Cubic Sc4SeS3 from first principles

Sc4SeS3 was built from ScS (Fm-3m) by replacing 25% of the S by Se in an ordered pattern.

How was it computed?
Structure relaxed by PBEsol in the program Quantum ESPRESSO. Relaxed separately: the machine-learned potential PET-OMAD-S.

Computing times, on virtual CPUs of a shared server
Method | k-points | One run
PBEsol (Quantum ESPRESSO) | 7×7×7 | 2.6 min on 1 CPU
SCAN (VASP) | 7×7×7 | not given
PET-OMAD-S | n/a | under 1 s on 1 CPU
One run is the wall time to compute the 8-atom cell from scratch, at fixed geometry with those k-points, plus any analysis of its bands, orbitals and charges, which differs between methods.

PBEsol: This metal's shear constants change too much with the k-mesh or smearing to give. The formation energy's elemental references include the S8 molecule. The thermal expansion is from quasi-harmonic theory to first order, for the perfect crystal. Against 85 measured crystals, PBEsol's mean coefficient was typically 8% off in insulators and 12% in metals, mostly too low, and one time in ten a quarter off or more. The phonons were computed in supercells, with k-meshes of their own and a smearing of 0.3 eV. The learned potential's expansion is only a rough guide: typically 10% off PBEsol's, and at times a third or more. A metal's electrons add a small part, which the learned potential leaves out. The heat capacity is that of harmonic phonons and any free electrons at the static lattice, with the work of expansion. Against 97 measured crystals, PBEsol's heat capacity was typically 1.5% off, and one time in ten 5% or more.

Where are the atoms?
Cubic, Pm-3m (No. 221), with a = 5.210 Å
Se 1a (0, 0, 0)
S 3c (0, 1/2, 1/2)
Sc 1b (1/2, 1/2, 1/2), 3d (0, 0, 1/2)

What does the calculation predict?
Property | PBEsol | PET-OMAD-S
Formation energy (eV/atom) | −1.915 | −1.930
Volume per atom (Å³) | 17.68 | 17.70
Mean linear thermal expansion coefficient at 300 K (10⁻⁶/K) | 13.3 | 11.1
Heat capacity at constant pressure at 300 K (J/(K·mol of atoms)) | 23.6 | 22.9

It has no band gap in PBEsol, and the states at the Fermi level are mainly Sc d.

What is known of its stability?
At 0 K, PBEsol finds no imaginary vibration at the zone centre. Its PBEsol energy of mixing from ScS and ScSe in the Fm-3m structure is +23 meV/atom.